Computed properties of Ni3SeO5 (R3)

This crystal was modelled from NiO2 (P-3m1) by replacing 16.7% of the O by Se in an ordered pattern.

How was it computed?
The geometry is from rVV10 (our DFT code, 420 eV cutoff) under symmetry constraints. Single-point runs followed with PBEsol+U+SOC (VASP; U = 6.4 eV on Ni d). Values from r2SCAN+rVV10 (our DFT code) follow a separate relaxation.

Computing times, on virtual CPUs of a shared AMD EPYC server
Method | k-points | One run
rVV10 (our DFT code) | 8×8×8 | 2.1 min on 1 CPU
PBEsol+U+SOC (VASP) | 8×8×8 | not given
r2SCAN+rVV10 (our DFT code) | 8×8×8 | 78 s on 2 CPUs
TASK (VASP) | 8×8×8 | not given
HSE06 (our DFT code) | 8×8×8 | 2.9 min on 16 CPUs
PBEsol+DMFT (w2dynamics) | 8×8×8 | not given
One run is the wall time to compute the 9-atom cell from scratch, at fixed geometry with those k-points, plus any analysis of its bands, orbitals and charges, which differs between methods. DMFT's k-points and times are for primitive cells, which can have fewer atoms, and one run covers its bands and all the iterations of its loop.

An atom moved by 1.5 Å as the cell relaxed, so its bonds may not be those that it was built with. The cell's proportions changed by 47% as it relaxed. Bulk Ni3SeO5 was computed with parallel spins. At its relaxed geometry under rVV10, the lower of two antiparallel starts ends within 15 meV per magnetic atom, so the true order is left open. The geometry comes from the rVV10 functional, which tends to make lattice constants too large, by up to about 3%. A review of the runs doubts the band gap and spin moment per atom from HSE06 (our DFT code) and r2SCAN+rVV10 (our DFT code), as the run may have ended in a false, metastable or unconverged electronic or spin state.

Where are the atoms?
Trigonal, R3 (No. 146, hexagonal axes), with a = 6.127 Å, c = 10.900 Å
Se 3a (0, 0, 0.7987)
O 3a (0, 0, 0.3720), 3a (0, 0, 0.0777), 9b (0.4076, 0.0694, 0.2060)
Ni 9b (0.1073, 0.3302, 0.0445)

What does the calculation predict?
Band gap (eV): rVV10 gives 0.00, PBEsol+U+SOC gives 1.43
Formation energy (eV/atom): rVV10 gives −0.670, r2SCAN+rVV10 gives −0.663
Spin moment per atom (μB): rVV10 gives 0.21, PBEsol+U+SOC gives 0.67, r2SCAN+rVV10 gives 0.22
Volume per atom (Å³): rVV10 gives 13.12, r2SCAN+rVV10 gives 12.42

It has no band gap in rVV10, and the states at the Fermi level are mainly Ni d and O p. Dynamical mean-field theory (PBEsol+DMFT in w2dynamics; U = 8.9 eV and J = 0.93 eV on Ni d; a static U of 8 eV on O p and 3 eV on Se p) describes the paramagnet at 600 K. Such results depend on U and J, and a gap is typically 0.6 eV off. The paramagnet is an insulator, whose states are 60% Ni d just below the gap and 45% just above. It has a gap of about 2.5 eV and unscreened d moments of up to 1.8 μB.

What is known of its stability?
At 0 K, rVV10 finds it unstable against strain.